Relaxed structures: BeP2

In BeP2, one Be atom in 8 (site 1 of 2) was replaced by Al or Ni. All runs used one cell of 24 atoms, in which the atoms and the lattice relaxed.

BeP2 (C2/c), relaxed in PBEsol (GPAW):
{"group": "C2/c", "cell": {"a": 10.017, "b": 10.016, "c": 7.887, "beta": 108.45}, "sites": [["Be", "8f", 0.0837, 0.1865, 0.577], ["Be", "8f", 0.1703, 0.4395, 0.9267], ["P", "4e", 0, 0.0677, 0.75], ["P", "4e", 0, 0.4431, 0.25], ["P", "8f", 0.0803, 0.3121, 0.0782], ["P", "8f", 0.1662, 0.0641, 0.4167], ["P", "8f", 0.2456, 0.3122, 0.7534]]}

Al substituting for Be (site 1 of 2) in BeP2 (C2/c), 1 in 8, relaxed in r2SCAN (VASP):
24
Lattice="5.0628 -5.05 0.0092 5.0703 5.0575 0.0124 -2.5142 0.0005 7.5825" pbc="T T T"
Be 3.18 0.625 0.54
P 5.671 -1.892 0.6
Be 5.727 3.145 0.6
P 8.217 0.665 0.668
P 1.984 1.925 1.841
P 4.457 -0.553 1.881
P 6.892 1.885 1.932
P 4.416 4.359 1.871
P 0.72 0.573 3.044
P 3.121 -1.822 3.11
Be 3.16 3.166 3.219
Be 5.705 0.62 3.271
Al 4.466 -3.165 4.404
Be 1.903 -0.603 4.369
P 6.977 -0.644 4.442
P 4.422 1.911 4.399
P 0.691 -1.9 5.663
P 3.19 0.592 5.681
P 3.106 -4.462 5.8
P 5.74 -1.817 5.822
Be 1.861 -3.147 7.036
P -0.592 -0.681 6.985
P 1.979 1.887 7.005
Be 4.436 -0.572 7.066

Al substituting for Be (site 1 of 2) in BeP2 (C2/c), 1 in 8, relaxed in PBEsol (GPAW):
24
Lattice="5.0497 -5.038 0.0094 5.0586 5.0468 0.0125 -2.5077 0 7.5612" pbc="T T T"
Be 3.172 0.624 0.538
P 5.657 -1.885 0.585
Be 5.714 3.136 0.602
P 8.195 0.666 0.658
P 1.996 1.925 1.829
P 4.447 -0.535 1.874
P 6.862 1.881 1.933
P 4.403 4.332 1.862
P 0.727 0.562 3.031
P 3.107 -1.808 3.107
Be 3.15 3.16 3.208
Be 5.691 0.617 3.264
Al 4.459 -3.16 4.391
Be 1.896 -0.599 4.361
P 6.959 -0.642 4.421
P 4.411 1.908 4.373
P 0.7 -1.897 5.644
P 3.184 0.579 5.662
P 3.091 -4.446 5.795
P 5.72 -1.806 5.82
Be 1.853 -3.138 7.015
P -0.588 -0.683 6.979
Be 4.423 -0.566 7.047
P 1.978 1.88 6.998
